Relaxed structures: ZrSn4S4Se6

One point defect at a time was put into ZrSn4S4Se6: S vacancy (site 3 of 4); Se vacancy (site 5 of 6); Zr-on-Sn antisite (site 3 of 4). The perfect cell has 45 atoms. Its lattice was held, and the atoms relaxed.

ZrSn4S4Se6 (P3m1), relaxed in rVV10:
{"group": "P3m1", "cell": {"a": 3.838, "c": 30.009}, "sites": [["S", "1b", "1/3", "2/3", 0.3517], ["S", "1b", "1/3", "2/3", 0.7472], ["S", "1c", "2/3", "1/3", 0.0489], ["S", "1c", "2/3", "1/3", 0.4491], ["Se", "1b", "1/3", "2/3", 0.1481], ["Se", "1b", "1/3", "2/3", 0.5439], ["Se", "1b", "1/3", "2/3", 0.9494], ["Se", "1c", "2/3", "1/3", 0.2571], ["Se", "1c", "2/3", "1/3", 0.6529], ["Se", "1c", "2/3", "1/3", 0.8505], ["Sn", "1a", 0, 0, 0.2027], ["Sn", "1a", 0, 0, 0.4004], ["Sn", "1a", 0, 0, 0.5984], ["Sn", "1a", 0, 0, 0.7962], ["Zr", "1a", 0, 0, 0.0036]]}

ZrSn4S4Se6 (P3m1), relaxed in r2SCAN+rVV10:
{"group": "P3m1", "cell": {"a": 3.758, "c": 30.547}, "sites": [["S", "1b", "1/3", "2/3", 0.3531], ["S", "1b", "1/3", "2/3", 0.7504], ["S", "1c", "2/3", "1/3", 0.0484], ["S", "1c", "2/3", "1/3", 0.4468], ["Se", "1b", "1/3", "2/3", 0.1489], ["Se", "1b", "1/3", "2/3", 0.5465], ["Se", "1b", "1/3", "2/3", 0.9507], ["Se", "1c", "2/3", "1/3", 0.2534], ["Se", "1c", "2/3", "1/3", 0.651], ["Se", "1c", "2/3", "1/3", 0.8497], ["Sn", "1a", 0, 0, 0.2012], ["Sn", "1a", 0, 0, 0.4], ["Sn", "1a", 0, 0, 0.5988], ["Sn", "1a", 0, 0, 0.7976], ["Zr", "1a", 0, 0, 0.0034]]}

A neutral S vacancy (site 3 of 4) in ZrSn4S4Se6 (P3m1), 45-atom cell, relaxed in r2SCAN+D3(BJ):
44
Lattice="5.6339 3.2527 0 5.6339 -3.2527 0 0 0 -30.5065" pbc="T T T"
Zr 3.725 -0.02 -30.424
Zr 7.481 -0.02 -30.423
Zr 5.603 3.233 -30.424
S 5.603 -1.105 -29.052
S 3.725 2.148 -29.052
S 7.481 2.148 -29.052
Se 1.695 0.976 -25.979
Se 5.45 0.976 -25.979
Se 9.207 0.976 -25.987
Sn 3.567 -0.113 -24.385
Sn 7.327 -0.109 -24.384
Sn 5.444 3.141 -24.385
Se 5.435 -1.201 -22.795
Se 9.197 -1.19 -22.789
Se 7.326 2.051 -22.789
S 7.257 -2.182 -19.839
S 5.496 0.866 -19.839
S 9.239 0.995 -19.361
Sn 3.467 0.135 -18.53
Sn 5.609 2.931 -18.53
Sn 7.372 -0.083 -17.724
S 1.786 -0.683 -16.83
S 4.06 1.884 -16.83
Se 3.974 -2.045 -13.882
Se 7.725 -2.022 -13.856
Se 5.87 1.192 -13.856
Sn 5.853 -3.124 -12.276
Sn 3.98 0.121 -12.276
Sn 7.729 0.123 -12.247
Se 2.098 -0.953 -10.677
Se 5.836 -0.97 -10.665
Se 3.982 2.289 -10.677
S 3.86 -2.111 -7.644
S 1.984 1.143 -7.645
S 5.74 1.142 -7.645
Sn 0.1 0.055 -6.206
Sn 3.855 0.055 -6.206
Sn 7.612 0.055 -6.205
Se 1.972 -1.032 -4.618
Se 5.728 -1.032 -4.619
Se 3.851 2.22 -4.618
Se 1.85 1.065 -1.525
Se 5.606 1.065 -1.525
Se 9.362 1.065 -1.525

A neutral S vacancy (site 3 of 4) in ZrSn4S4Se6 (P3m1), 45-atom cell, relaxed in rVV10:
44
Lattice="5.757 3.3238 0 5.757 -3.3238 0 0 0 -30.0091" pbc="T T T"
Zr 3.812 -0.017 -29.929
Zr 7.65 -0.017 -29.928
Zr 5.731 3.306 -29.929
S 5.731 -1.125 -28.571
S 3.813 2.198 -28.571
S 7.651 2.199 -28.571
Se 1.719 0.988 -25.587
Se 5.556 0.991 -25.587
Se 9.396 0.991 -25.599
Sn 3.63 -0.124 -23.953
Sn 7.474 -0.119 -23.954
Sn 5.547 3.202 -23.953
Se 5.536 -1.238 -22.326
Se 9.38 -1.22 -22.316
Se 7.474 2.081 -22.316
S 7.424 -2.219 -19.548
S 5.631 0.887 -19.548
S 9.448 1.02 -19.097
Sn 3.551 0.133 -18.224
Sn 5.731 3.004 -18.224
Sn 7.553 -0.073 -17.401
S 1.836 -0.698 -16.49
S 4.153 1.935 -16.49
Se 4.055 -2.093 -13.73
Se 7.885 -2.049 -13.692
Se 6.008 1.202 -13.692
Sn 5.975 -3.191 -12.081
Sn 4.064 0.118 -12.081
Sn 7.892 0.122 -12.025
Se 2.138 -0.968 -10.435
Se 5.947 -1.001 -10.416
Se 4.071 2.332 -10.435
S 3.95 -2.154 -7.609
S 2.035 1.174 -7.61
S 5.874 1.171 -7.61
Sn 0.106 0.058 -6.138
Sn 3.944 0.059 -6.138
Sn 7.783 0.059 -6.134
Se 2.017 -1.052 -4.509
Se 5.854 -1.055 -4.511
Se 3.938 2.269 -4.509
Se 1.896 1.093 -1.546
Se 5.735 1.092 -1.546
Se 9.572 1.092 -1.546

A neutral S vacancy (site 3 of 4) in ZrSn4S4Se6 (P3m1), 45-atom cell, relaxed in r2SCAN+rVV10:
44
Lattice="5.6368 3.2544 0 5.6368 -3.2544 0 0 0 -30.5466" pbc="T T T"
Zr 3.727 -0.021 -30.466
Zr 7.485 -0.021 -30.466
Zr 5.606 3.234 -30.466
S 5.605 -1.106 -29.092
S 3.726 2.149 -29.092
S 7.484 2.149 -29.092
Se 1.701 0.979 -26.014
Se 5.459 0.98 -26.014
Se 9.217 0.98 -26.022
Sn 3.574 -0.11 -24.418
Sn 7.337 -0.106 -24.418
Sn 5.452 3.146 -24.418
Se 5.444 -1.199 -22.827
Se 9.207 -1.187 -22.821
Se 7.335 2.055 -22.821
S 7.261 -2.183 -19.868
S 5.5 0.867 -19.868
S 9.24 0.993 -19.393
Sn 3.469 0.133 -18.556
Sn 5.61 2.933 -18.556
Sn 7.372 -0.086 -17.751
S 1.787 -0.684 -16.855
S 4.061 1.885 -16.855
Se 3.971 -2.049 -13.898
Se 7.725 -2.026 -13.873
Se 5.868 1.19 -13.873
Sn 5.852 -3.128 -12.291
Sn 3.977 0.119 -12.291
Sn 7.728 0.12 -12.262
Se 2.094 -0.956 -10.691
Se 5.835 -0.973 -10.679
Se 3.979 2.288 -10.691
S 1.985 1.144 -7.65
S 5.743 1.143 -7.65
S 3.862 -2.112 -7.65
Sn 0.1 0.055 -6.209
Sn 3.858 0.055 -6.209
Sn 7.616 0.055 -6.207
Se 1.974 -1.032 -4.618
Se 5.732 -1.033 -4.619
Se 3.853 2.221 -4.618
Se 1.85 1.066 -1.53
Se 5.608 1.065 -1.53
Se 9.366 1.066 -1.53

A neutral Se vacancy (site 5 of 6) in ZrSn4S4Se6 (P3m1), 45-atom cell, spin-polarized, relaxed in r2SCAN+D3(BJ):
{"group": "P31m", "cell": {"a": 6.505, "c": 30.507}, "sites": [["S", "1a", 0, 0, 0.2497], ["S", "1a", 0, 0, 0.6472], ["S", "2b", "1/3", "2/3", 0.2494], ["S", "2b", "1/3", "2/3", 0.6472], ["S", "3c", 0, 0.2937, 0.9525], ["S", "3c", 0, 0.3333, 0.5535], ["Se", "1a", 0, 0, 0.4535], ["Se", "1a", 0, 0, 0.8514], ["Se", "2b", "1/3", "2/3", 0.0504], ["Se", "2b", "1/3", "2/3", 0.4535], ["Se", "2b", "1/3", "2/3", 0.8517], ["Se", "3c", 0, 0.3319, 0.1502], ["Se", "3c", 0, 0.3334, 0.3489], ["Se", "3c", 0, 0.3335, 0.747], ["Sn", "3c", 0, 0.6665, 0.7992], ["Sn", "3c", 0, 0.6666, 0.4012], ["Sn", "3c", 0, 0.6667, 0.6003], ["Sn", "3c", 0, 0.6672, 0.2024], ["Zr", "3c", 0, 0.6106, 0.9926]]}

A neutral Se vacancy (site 5 of 6) in ZrSn4S4Se6 (P3m1), 45-atom cell, spin-polarized, relaxed in rVV10:
{"group": "P31m", "cell": {"a": 6.648, "c": 30.009}, "sites": [["S", "1a", 0, 0, 0.2527], ["S", "1a", 0, 0, 0.6486], ["S", "2b", "1/3", "2/3", 0.2523], ["S", "2b", "1/3", "2/3", 0.6485], ["S", "3c", 0, 0.2918, 0.9531], ["S", "3c", 0, 0.3333, 0.5511], ["Se", "1a", 0, 0, 0.456], ["Se", "1a", 0, 0, 0.8524], ["Se", "2b", "1/3", "2/3", 0.052], ["Se", "2b", "1/3", "2/3", 0.456], ["Se", "2b", "1/3", "2/3", 0.8528], ["Se", "3c", 0, 0.331, 0.1488], ["Se", "3c", 0, 0.3334, 0.3468], ["Se", "3c", 0, 0.3336, 0.7435], ["Sn", "3c", 0, 0.6664, 0.7979], ["Sn", "3c", 0, 0.6666, 0.4014], ["Sn", "3c", 0, 0.6667, 0.5997], ["Sn", "3c", 0, 0.6673, 0.2035], ["Zr", "3c", 0, 0.6089, 0.993]]}

A neutral Se vacancy (site 5 of 6) in ZrSn4S4Se6 (P3m1), 45-atom cell, spin-polarized, relaxed in r2SCAN+rVV10:
{"group": "P31m", "cell": {"a": 6.509, "c": 30.547}, "sites": [["S", "1a", 0, 0, 0.2499], ["S", "1a", 0, 0, 0.6471], ["S", "2b", "1/3", "2/3", 0.2496], ["S", "2b", "1/3", "2/3", 0.647], ["S", "3c", 0, 0.2941, 0.9525], ["S", "3c", 0, 0.3333, 0.5533], ["Se", "1a", 0, 0, 0.4536], ["Se", "1a", 0, 0, 0.8512], ["Se", "2b", "1/3", "2/3", 0.0505], ["Se", "2b", "1/3", "2/3", 0.4536], ["Se", "2b", "1/3", "2/3", 0.8515], ["Se", "3c", 0, 0.332, 0.1504], ["Se", "3c", 0, 0.3334, 0.349], ["Se", "3c", 0, 0.3335, 0.7468], ["Sn", "3c", 0, 0.6665, 0.799], ["Sn", "3c", 0, 0.6666, 0.4013], ["Sn", "3c", 0, 0.6667, 0.6001], ["Sn", "3c", 0, 0.6672, 0.2026], ["Zr", "3c", 0, 0.6109, 0.9927]]}

A neutral Zr-on-Sn antisite (site 3 of 4) in ZrSn4S4Se6 (P3m1), 45-atom cell, relaxed in r2SCAN+D3(BJ):
{"group": "P31m", "cell": {"a": 6.505, "c": 30.507}, "sites": [["S", "3c", 0, 0.3328, 0.2493], ["S", "3c", 0, 0.334, 0.6471], ["S", "3c", 0, 0.6666, 0.9517], ["S", "3c", 0, 0.6677, 0.5533], ["Se", "3c", 0, 0.3333, 0.0494], ["Se", "3c", 0, 0.3334, 0.8515], ["Se", "3c", 0, 0.3425, 0.4532], ["Se", "3c", 0, 0.6663, 0.15], ["Se", "3c", 0, 0.6667, 0.747], ["Se", "3c", 0, 0.6738, 0.3483], ["Sn", "1a", 0, 0, 0.202], ["Sn", "1a", 0, 0, 0.6004], ["Sn", "1a", 0, 0, 0.7992], ["Sn", "2b", "1/3", "2/3", 0.2022], ["Sn", "2b", "1/3", "2/3", 0.3981], ["Sn", "2b", "1/3", "2/3", 0.6], ["Sn", "2b", "1/3", "2/3", 0.7992], ["Zr", "1a", 0, 0, 0.4065], ["Zr", "1a", 0, 0, 0.9967], ["Zr", "2b", "1/3", "2/3", 0.9967]]}

A neutral Zr-on-Sn antisite (site 3 of 4) in ZrSn4S4Se6 (P3m1), 45-atom cell, relaxed in rVV10:
{"group": "P31m", "cell": {"a": 6.648, "c": 30.009}, "sites": [["S", "3c", 0, 0.3327, 0.2524], ["S", "3c", 0, 0.3342, 0.6492], ["S", "3c", 0, 0.6666, 0.951], ["S", "3c", 0, 0.6681, 0.5518], ["Se", "3c", 0, 0.3333, 0.0504], ["Se", "3c", 0, 0.3335, 0.852], ["Se", "3c", 0, 0.3416, 0.4555], ["Se", "3c", 0, 0.6663, 0.1491], ["Se", "3c", 0, 0.6668, 0.7431], ["Se", "3c", 0, 0.6818, 0.3467], ["Sn", "1a", 0, 0, 0.2033], ["Sn", "1a", 0, 0, 0.6007], ["Sn", "1a", 0, 0, 0.7976], ["Sn", "2b", "1/3", "2/3", 0.2034], ["Sn", "2b", "1/3", "2/3", 0.3968], ["Sn", "2b", "1/3", "2/3", 0.6003], ["Sn", "2b", "1/3", "2/3", 0.7975], ["Zr", "1a", 0, 0, 0.4102], ["Zr", "1a", 0, 0, 0.9962], ["Zr", "2b", "1/3", "2/3", 0.9963]]}

A neutral Zr-on-Sn antisite (site 3 of 4) in ZrSn4S4Se6 (P3m1), 45-atom cell, relaxed in r2SCAN+rVV10:
{"group": "P31m", "cell": {"a": 6.509, "c": 30.547}, "sites": [["S", "3c", 0, 0.3326, 0.2491], ["S", "3c", 0, 0.334, 0.6475], ["S", "3c", 0, 0.6666, 0.9514], ["S", "3c", 0, 0.6677, 0.5538], ["Se", "3c", 0, 0.3333, 0.0491], ["Se", "3c", 0, 0.3334, 0.8512], ["Se", "3c", 0, 0.3402, 0.4537], ["Se", "3c", 0, 0.6662, 0.1498], ["Se", "3c", 0, 0.6667, 0.7467], ["Se", "3c", 0, 0.6712, 0.3487], ["Sn", "1a", 0, 0, 0.2018], ["Sn", "1a", 0, 0, 0.6008], ["Sn", "1a", 0, 0, 0.7989], ["Sn", "2b", "1/3", "2/3", 0.202], ["Sn", "2b", "1/3", "2/3", 0.3993], ["Sn", "2b", "1/3", "2/3", 0.6005], ["Sn", "2b", "1/3", "2/3", 0.7989], ["Zr", "1a", 0, 0, 0.4052], ["Zr", "1a", 0, 0, 0.9964], ["Zr", "2b", "1/3", "2/3", 0.9964]]}
